Cu5Pt3 (P4/mmm)

Cu5Pt3 was built from Fe5Co3 (P4/mmm) by replacing Co by Pt, then replacing Fe by Cu.

PBEsol: plane-wave DFT (VASP), gave the structure
SevenNet-l3i5: machine-learned potential, relaxed for itself
r2SCAN: meta-GGA DFT (VASP), at the PBEsol geometry
BEEF-vdW: plane-wave DFT (VASP), at the PBEsol geometry

Computing times, on virtual CPUs of a shared Intel Xeon server
Method | k-points | One run
PBEsol (VASP) | 7×7×10 | 92 s on 2 CPUs
BEEF-vdW (VASP) | 7×7×10 | 3.6 min on 1 CPU
r2SCAN (VASP) | 7×7×10 | 3.1 min on 4 CPUs
SevenNet-l3i5 | n/a | under 1 s on 1 CPU
One run is the wall time to compute the 8-atom cell from scratch, at fixed geometry with those k-points, plus any analysis of its bands, orbitals and charges, which differs between methods.

BEEF-vdW is a GGA with nonlocal correlation for dispersion forces, fitted with surface chemistry in mind. The density of states is a broadened average over interpolated bands, and can be 20% or more from the value at the Fermi level itself.

The crystal is tetragonal (P4/mmm). Its primitive cell in POSCAR format:
Cu5Pt3
1.0
5.3723 0 0
0 5.3723 0
0 0 3.5607
Cu Pt
5 3
Direct
0 0 0
0.2442 0.2442 0.5
0.7558 0.7558 0.5
0.7558 0.2442 0.5
0.2442 0.7558 0.5
0.5 0.5 0
0 0.5 0
0.5 0 0

Property | Method and value
Formation energy (eV/atom) | PBEsol gives −0.118, SevenNet-l3i5 gives −0.151
Volume per atom (Å³) | PBEsol gives 12.85, SevenNet-l3i5 gives 13.43
Bulk modulus (GPa) | SevenNet-l3i5 gives 172
Density of states at E_F (states/eV per atom) | PBEsol gives 0.61, r2SCAN gives 0.53, BEEF-vdW gives 0.53

It has no band gap in PBEsol, and the states at the Fermi level are mainly Pt d and Cu d.

At 0 K, SevenNet-l3i5 finds no imaginary vibration in a supercell of 64 atoms.